Relaxed structures: TiRhCoAl

One point defect at a time was put into TiRhCoAl: Al vacancy; Rh vacancy. The perfect cell has 32 atoms. Its lattice was held, and the atoms relaxed.

A neutral Al vacancy in TiRhCoAl (P4mm), 32-atom cell, relaxed in PBEsol (Quantum ESPRESSO):
{"group": "I4mm", "cell": {"a": 8.479, "c": 11.52}, "sites": [["Al", "2a", 0, 0, 0.5049], ["Al", "4b", 0, 0.5, 0.0035], ["Al", "8c", 0.2466, 0.2466, 0.005], ["Co", "8d", 0, 0.246, 0.6259], ["Co", "8d", 0, 0.2597, 0.1288], ["Rh", "8d", 0, 0.2469, 0.3763], ["Rh", "8d", 0, 0.251, 0.8767], ["Ti", "2a", 0, 0, 0.2234], ["Ti", "2a", 0, 0, 0.7482], ["Ti", "4b", 0, 0.5, 0.2442], ["Ti", "8c", 0.2494, 0.2494, 0.243]]}
